Relaxed structures: Mn4Fe2GeSi

In Mn4Fe2GeSi, a fraction x of the Ge atoms was replaced by Pb. Every composition used one cell of 16 atoms with 2 of these sites, and the atoms and the lattice relaxed.

Mn4Fe2GeSi (P-4m2), spin-polarized, relaxed in PBEsol (GPAW) (doubtful):
{"group": "P-4m2", "cell": {"a": 3.959, "c": 5.61}, "sites": [["Fe", "2g", 0, 0.5, 0.2546], ["Ge", "1b", 0.5, 0.5, 0], ["Mn", "1a", 0, 0, 0], ["Mn", "1c", 0.5, 0.5, 0.5], ["Mn", "2g", 0, 0.5, 0.7456], ["Si", "1d", 0, 0, 0.5]]}

Mn4Fe2PbSi (P-4m2), spin-polarized, relaxed in PBEsol (GPAW) (doubtful):
{"group": "P-4m2", "cell": {"a": 4.035, "c": 6.006}, "sites": [["Fe", "2g", 0, 0.5, 0.2767], ["Mn", "1a", 0, 0, 0], ["Mn", "1c", 0.5, 0.5, 0.5], ["Mn", "2g", 0, 0.5, 0.7223], ["Pb", "1b", 0.5, 0.5, 0], ["Si", "1d", 0, 0, 0.5]]}
